Relaxed structures: LiRhGa2

In LiRhGa2, every Ga atom was replaced by Al or In. Each began in the structure of LiRhGa2, and the atoms and the lattice relaxed within its symmetry.

LiRhGa2 (Fm-3m), relaxed in PBE (VASP):
{"group": "Fm-3m", "cell": {"a": 6.082}, "sites": [["Ga", "8c", 0.25, 0.25, 0.25], ["Li", "4b", 0, 0, 0.5], ["Rh", "4a", 0, 0, 0]]}

LiRhGa2 (Fm-3m), relaxed in rSCAN (GPAW):
{"group": "Fm-3m", "cell": {"a": 6.009}, "sites": [["Ga", "8c", 0.25, 0.25, 0.25], ["Li", "4b", 0, 0, 0.5], ["Rh", "4a", 0, 0, 0]]}

LiRhAl2 (Fm-3m), relaxed in PBE (VASP):
{"group": "Fm-3m", "cell": {"a": 6.033}, "sites": [["Al", "8c", 0.25, 0.25, 0.25], ["Li", "4b", 0, 0, 0.5], ["Rh", "4a", 0, 0, 0]]}

LiRhAl2 (Fm-3m), relaxed in rSCAN (GPAW):
{"group": "Fm-3m", "cell": {"a": 6.006}, "sites": [["Al", "8c", 0.25, 0.25, 0.25], ["Li", "4b", 0, 0, 0.5], ["Rh", "4a", 0, 0, 0]]}

LiRhIn2 (Fm-3m), relaxed in PBE (VASP):
{"group": "Fm-3m", "cell": {"a": 6.527}, "sites": [["In", "8c", 0.25, 0.25, 0.25], ["Li", "4b", 0, 0, 0.5], ["Rh", "4a", 0, 0, 0]]}

LiRhIn2 (Fm-3m), relaxed in rSCAN (GPAW):
{"group": "Fm-3m", "cell": {"a": 6.474}, "sites": [["In", "8c", 0.25, 0.25, 0.25], ["Li", "4b", 0, 0, 0.5], ["Rh", "4a", 0, 0, 0]]}

LiRhAl2 (Fm-3m), held on the lattice of LiRhGa2, relaxed in PBE (VASP):
{"group": "Fm-3m", "cell": {"a": 6.082}, "sites": [["Al", "8c", 0.25, 0.25, 0.25], ["Li", "4b", 0, 0, 0.5], ["Rh", "4a", 0, 0, 0]]}

LiRhAl2 (Fm-3m), held on the lattice of LiRhGa2, relaxed in rSCAN (GPAW):
{"group": "Fm-3m", "cell": {"a": 6.01}, "sites": [["Al", "8c", 0.25, 0.25, 0.25], ["Li", "4b", 0, 0, 0.5], ["Rh", "4a", 0, 0, 0]]}
